Relaxed structures: HfCr3N4

In HfCr3N4, every Cr atom was replaced by Ti, Nb or In. Each began in the structure of HfCr3N4, and the atoms and the lattice relaxed within its symmetry.

HfTi3N4 (Pm-3m), held on the lattice of HfCr3N4, relaxed in PBEsol (GPAW):
{"group": "Pm-3m", "cell": {"a": 4.251}, "sites": [["Hf", "1b", 0.5, 0.5, 0.5], ["N", "1a", 0, 0, 0], ["N", "3c", 0, 0.5, 0.5], ["Ti", "3d", 0, 0, 0.5]]}
